Relaxed structures: Zr3Ni

In Zr3Ni, every Zr atom was replaced by Ti, Hf or Ta. Each began in the structure of Zr3Ni, and the atoms and the lattice relaxed within its symmetry.

Zr3Ni (P4/mmm), relaxed in rev-vdW-DF2 (VASP):
{"group": "P4/mmm", "cell": {"a": 3.207, "c": 7.497}, "sites": [["Ni", "1b", 0, 0, 0.5], ["Zr", "1a", 0, 0, 0], ["Zr", "2h", 0.5, 0.5, 0.2871]]}

Zr3Ni (P4/mmm), relaxed in r2SCAN (our DFT code):
{"group": "P4/mmm", "cell": {"a": 3.224, "c": 7.532}, "sites": [["Ni", "1b", 0, 0, 0.5], ["Zr", "1a", 0, 0, 0], ["Zr", "2h", 0.5, 0.5, 0.2885]]}

Zr3Ni (P4/mmm), relaxed in OFR2 (VASP):
{"group": "P4/mmm", "cell": {"a": 3.2, "c": 7.495}, "sites": [["Ni", "1b", 0, 0, 0.5], ["Zr", "1a", 0, 0, 0], ["Zr", "2h", 0.5, 0.5, 0.2881]]}

Zr3Ni (P4/mmm), relaxed in HSE06 (our DFT code):
{"group": "P4/mmm", "cell": {"a": 3.209, "c": 7.579}, "sites": [["Ni", "1b", 0, 0, 0.5], ["Zr", "1a", 0, 0, 0], ["Zr", "2h", 0.5, 0.5, 0.288]]}

Ti3Ni (P4/mmm), relaxed in PBEsol (our DFT code):
{"group": "P4/mmm", "cell": {"a": 2.96, "c": 6.704}, "sites": [["Ni", "1b", 0, 0, 0.5], ["Ti", "1a", 0, 0, 0], ["Ti", "2h", 0.5, 0.5, 0.2746]]}

Ti3Ni (P4/mmm), relaxed in rev-vdW-DF2 (VASP):
{"group": "P4/mmm", "cell": {"a": 2.972, "c": 6.747}, "sites": [["Ni", "1b", 0, 0, 0.5], ["Ti", "1a", 0, 0, 0], ["Ti", "2h", 0.5, 0.5, 0.2741]]}

Ti3Ni (P4/mmm), relaxed in OFR2 (VASP):
{"group": "P4/mmm", "cell": {"a": 2.96, "c": 6.791}, "sites": [["Ni", "1b", 0, 0, 0.5], ["Ti", "1a", 0, 0, 0], ["Ti", "2h", 0.5, 0.5, 0.2763]]}

Ti3Ni (P4/mmm), relaxed in HSE06 (our DFT code):
{"group": "P4/mmm", "cell": {"a": 2.965, "c": 6.862}, "sites": [["Ni", "1b", 0, 0, 0.5], ["Ti", "1a", 0, 0, 0], ["Ti", "2h", 0.5, 0.5, 0.2771]]}

Hf3Ni (P4/mmm), relaxed in rev-vdW-DF2 (VASP):
{"group": "P4/mmm", "cell": {"a": 3.155, "c": 7.451}, "sites": [["Hf", "1a", 0, 0, 0], ["Hf", "2h", 0.5, 0.5, 0.285], ["Ni", "1b", 0, 0, 0.5]]}

Hf3Ni (P4/mmm), relaxed in r2SCAN (our DFT code):
{"group": "P4/mmm", "cell": {"a": 3.167, "c": 7.504}, "sites": [["Hf", "1a", 0, 0, 0], ["Hf", "2h", 0.5, 0.5, 0.2868], ["Ni", "1b", 0, 0, 0.5]]}

Hf3Ni (P4/mmm), relaxed in OFR2 (VASP):
{"group": "P4/mmm", "cell": {"a": 3.142, "c": 7.436}, "sites": [["Hf", "1a", 0, 0, 0], ["Hf", "2h", 0.5, 0.5, 0.2861], ["Ni", "1b", 0, 0, 0.5]]}

Hf3Ni (P4/mmm), relaxed in HSE06 (our DFT code):
{"group": "P4/mmm", "cell": {"a": 3.174, "c": 7.576}, "sites": [["Hf", "1a", 0, 0, 0], ["Hf", "2h", 0.5, 0.5, 0.2872], ["Ni", "1b", 0, 0, 0.5]]}

Ta3Ni (P4/mmm), unstable to distortion according to a learned potential, relaxed in rev-vdW-DF2 (VASP):
{"group": "P4/mmm", "cell": {"a": 2.798, "c": 8.272}, "sites": [["Ni", "1b", 0, 0, 0.5], ["Ta", "1a", 0, 0, 0], ["Ta", "2h", 0.5, 0.5, 0.282]]}

Ta3Ni (P4/mmm), unstable to distortion according to a learned potential, relaxed in r2SCAN (our DFT code):
{"group": "P4/mmm", "cell": {"a": 2.796, "c": 8.284}, "sites": [["Ni", "1b", 0, 0, 0.5], ["Ta", "1a", 0, 0, 0], ["Ta", "2h", 0.5, 0.5, 0.2824]]}

Ta3Ni (P4/mmm), unstable to distortion according to a learned potential, relaxed in OFR2 (VASP):
{"group": "P4/mmm", "cell": {"a": 2.785, "c": 8.247}, "sites": [["Ni", "1b", 0, 0, 0.5], ["Ta", "1a", 0, 0, 0], ["Ta", "2h", 0.5, 0.5, 0.2822]]}

Ta3Ni (P4/mmm), unstable to distortion according to a learned potential, relaxed in HSE06 (our DFT code):
{"group": "P4/mmm", "cell": {"a": 2.791, "c": 8.317}, "sites": [["Ni", "1b", 0, 0, 0.5], ["Ta", "1a", 0, 0, 0], ["Ta", "2h", 0.5, 0.5, 0.2819]]}

Ti3Ni (P4/mmm), held on the lattice of Zr3Ni, relaxed in PBEsol (our DFT code):
{"group": "P4/mmm", "cell": {"a": 3.188, "c": 7.44}, "sites": [["Ni", "1b", 0, 0, 0.5], ["Ti", "1a", 0, 0, 0], ["Ti", "2h", 0.5, 0.5, 0.2842]]}

Ti3Ni (P4/mmm), held on the lattice of Zr3Ni, relaxed in rev-vdW-DF2 (VASP):
{"group": "P4/mmm", "cell": {"a": 3.207, "c": 7.498}, "sites": [["Ni", "1b", 0, 0, 0.5], ["Ti", "1a", 0, 0, 0], ["Ti", "2h", 0.5, 0.5, 0.2827]]}

Ti3Ni (P4/mmm), held on the lattice of Zr3Ni, relaxed in r2SCAN (our DFT code):
{"group": "P4/mmm", "cell": {"a": 3.224, "c": 7.532}, "sites": [["Ni", "1b", 0, 0, 0.5], ["Ti", "1a", 0, 0, 0], ["Ti", "2h", 0.5, 0.5, 0.2854]]}

Ti3Ni (P4/mmm), held on the lattice of Zr3Ni, relaxed in OFR2 (VASP):
{"group": "P4/mmm", "cell": {"a": 3.2, "c": 7.495}, "sites": [["Ni", "1b", 0, 0, 0.5], ["Ti", "1a", 0, 0, 0], ["Ti", "2h", 0.5, 0.5, 0.2851]]}

Ti3Ni (P4/mmm), held on the lattice of Zr3Ni, relaxed in HSE06 (our DFT code):
{"group": "P4/mmm", "cell": {"a": 3.209, "c": 7.579}, "sites": [["Ni", "1b", 0, 0, 0.5], ["Ti", "1a", 0, 0, 0], ["Ti", "2h", 0.5, 0.5, 0.2824]]}
